Relaxed structures: ZrTiO4

Films of ZrTiO4 with (001) faces were cut to different thicknesses. Each has the bulk's composition, and bare surfaces. Indices refer to the conventional cell of the ordered crystal (P21). The in-plane lattice was held at the bulk's, and all atoms relaxed.

ZrTiO4 (P21), relaxed in PBEsol (Quantum ESPRESSO):
{"group": "P2_1", "cell": {"a": 4.954, "b": 5.055, "c": 5.124, "beta": 99.29}, "sites": [["O", "2a", 0.0583, 0.3221, 0.0779], ["O", "2a", 0.0909, 0.1434, 0.5984], ["O", "2a", 0.4409, 0.7681, 0.2169], ["O", "2a", 0.4502, 0.7469, 0.7407], ["Ti", "2a", 0.2746, 0.0575, 0.9634], ["Zr", "2a", 0.2812, 0.462, 0.459]]}

The (001) surface of ZrTiO4 (P21), 5.1 Å film, relaxed in PBEsol (Quantum ESPRESSO):
12
Lattice="4.9549 0 0 0 5.0544 0 0 0 17.6416" pbc="T T F"
O 4.903 4.627 6.639
Zr 1.803 0.059 6.905
O 3.236 1.265 7.69
O 2.732 3.639 7.65
Ti 4.292 4.838 8.527
O 1.033 0.735 8.603
O 0.619 3.262 9.038
Ti 2.315 2.311 9.115
O 3.874 1.112 9.991
O 3.371 3.793 9.952
Zr 4.804 2.586 10.736
O 1.703 2.1 11.003

The (001) surface of ZrTiO4 (P21), 10.1 Å film, relaxed in PBEsol (Quantum ESPRESSO):
24
Lattice="4.9549 0 0 0 5.0544 0 0 0 22.6979" pbc="T T F"
O 4.932 4.581 6.696
Zr 1.842 0.088 6.902
O 3.202 1.361 7.595
O 2.755 3.72 7.764
O 1.006 0.851 8.538
Ti 4.374 4.745 8.579
Ti 2.282 2.268 9.052
O 0.563 3.369 9.17
O 3.775 1.114 9.949
O 3.245 3.751 10.119
O 1.633 1.804 10.899
Zr 4.777 2.675 11.13
Zr 2.656 0.148 11.568
O 0.844 4.331 11.799
O 4.187 1.224 12.579
O 3.657 3.641 12.749
O 1.915 0.841 13.528
Ti 0.195 4.795 13.645
Ti 3.058 2.218 14.119
O 1.472 3.378 14.16
O 4.677 1.193 14.933
O 4.23 3.888 15.103
Zr 0.635 2.615 15.796
O 2.5 2.054 16.002

The (001) surface of ZrTiO4 (P21), 15.2 Å film, relaxed in PBEsol (Quantum ESPRESSO):
36
Lattice="4.9549 0 0 0 5.0544 0 0 0 27.7541" pbc="T T F"
O 4.936 4.588 6.693
Zr 1.844 0.105 6.897
O 3.2 1.384 7.585
O 2.757 3.744 7.774
O 0.999 0.881 8.521
Ti 4.378 4.756 8.576
Ti 2.283 2.278 9.049
O 0.565 3.396 9.177
O 3.775 1.123 9.942
O 3.242 3.753 10.133
O 1.619 1.797 10.885
Zr 4.772 2.685 11.141
Zr 2.662 0.161 11.567
O 0.854 4.319 11.833
O 4.162 1.256 12.577
O 3.656 3.67 12.775
O 1.883 0.851 13.499
Ti 0.259 4.739 13.69
Ti 3.044 2.212 14.064
O 1.42 3.379 14.255
O 4.602 1.143 14.979
O 4.096 3.783 15.177
O 2.449 1.792 15.921
Zr 0.641 2.689 16.188
Zr 3.486 0.158 16.613
O 1.684 4.325 16.869
O 0.061 1.226 17.621
O 4.483 3.65 17.812
O 2.738 0.869 18.577
Ti 1.02 4.806 18.705
Ti 3.88 2.228 19.178
O 2.304 3.408 19.233
O 0.546 1.217 19.981
O 0.103 3.911 20.169
Zr 1.459 2.633 20.857
O 3.322 2.061 21.061
